Relaxed structures: Ta2NbC2Si

In Ta2NbC2Si, every Nb atom was replaced by Ti or V. Each began in the structure of Ta2NbC2Si, and the atoms and the lattice relaxed within its symmetry.

Ta2NbC2Si (I4mm), relaxed in PBEsol (VASP):
{"group": "I4mm", "cell": {"a": 3.069, "c": 17.591}, "sites": [["C", "2a", 0, 0, 0.1801], ["C", "2a", 0, 0, 0.8098], ["Nb", "2a", 0, 0, 0.6839], ["Si", "2a", 0, 0, 0.4607], ["Ta", "2a", 0, 0, 0.0589], ["Ta", "2a", 0, 0, 0.3066]]}

Ta2VC2Si (I4mm), held on the lattice of Ta2NbC2Si, relaxed in PBEsol (VASP):
{"group": "I4mm", "cell": {"a": 3.069, "c": 17.591}, "sites": [["C", "2a", 0, 0, 0.1805], ["C", "2a", 0, 0, 0.8046], ["Si", "2a", 0, 0, 0.4615], ["Ta", "2a", 0, 0, 0.063], ["Ta", "2a", 0, 0, 0.3033], ["V", "2a", 0, 0, 0.687]]}
